Tetragonal LaCu4Sn2 from first principles

LaCu4Sn2 was derived from SrCu4Sn2 (I4/mcm) by replacing Sr by La.

Method
Structure relaxed by PBEsol in a DFT program. Relaxed separately: the hybrid HSE06, the machine-learned potential PET-OMat-S and r2SCAN.

Computing times, on virtual CPUs of a shared AMD EPYC server
Method | k-points | One run
PBEsol | 6×6×6 | 54 s on 1 CPU
r2SCAN | 6×6×6 | 64 s on 1 CPU
HSE06 | 6×6×6 | 1.9 min on 16 CPUs
HISS | 6×6×6 | 42 s on 16 CPUs
PET-OMat-S | n/a | under 1 s on 1 CPU
One run is the wall time to compute the 14-atom cell from scratch, at fixed geometry with those k-points, plus any analysis of its bands, orbitals and charges, which differs between methods.

HSE06 tends to make a metal's bands too wide and its moments too large, so a GGA is often nearer to measurement. The density of states is a broadened average over interpolated bands, and can be 20% or more from the value at the Fermi level itself.

Structure
Tetragonal, I4/mcm (No. 140), with a = 8.067 Å, c = 7.643 Å
Cu 16l (0.364, 0.136, 0.161)
La 4a (0, 0, 1/4)
Sn 8h (0.162, 0.338, 0)

Properties
Formation energy (eV/atom): PBEsol gives −0.305, HSE06 gives −0.361, PET-OMat-S gives −0.290, r2SCAN gives −0.293
Volume per atom (Å³): PBEsol gives 17.76, HSE06 gives 18.50, PET-OMat-S gives 18.53, r2SCAN gives 18.21
Bulk modulus (GPa): PBEsol gives 104, HSE06 gives 91, PET-OMat-S gives 86, r2SCAN gives 99
Density of states within 0.4 eV of E_F (states/eV per atom): PBEsol gives 0.29, HSE06 gives 0.22, r2SCAN gives 0.27
Shear modulus (GPa): PBEsol gives 41, HSE06 gives 40, PET-OMat-S gives 38, r2SCAN gives 39
Debye temperature from elasticity (K): PBEsol gives 281, HSE06 gives 280, PET-OMat-S gives 274, r2SCAN gives 276
Highest phonon at Γ (cm⁻¹): PBEsol gives 232, HSE06 gives 219, PET-OMat-S gives 228, r2SCAN gives 225

It has no band gap in PBEsol. It has none in HSE06 or HISS either.

Stability
At 0 K, PBEsol finds no imaginary vibration at the zone centre.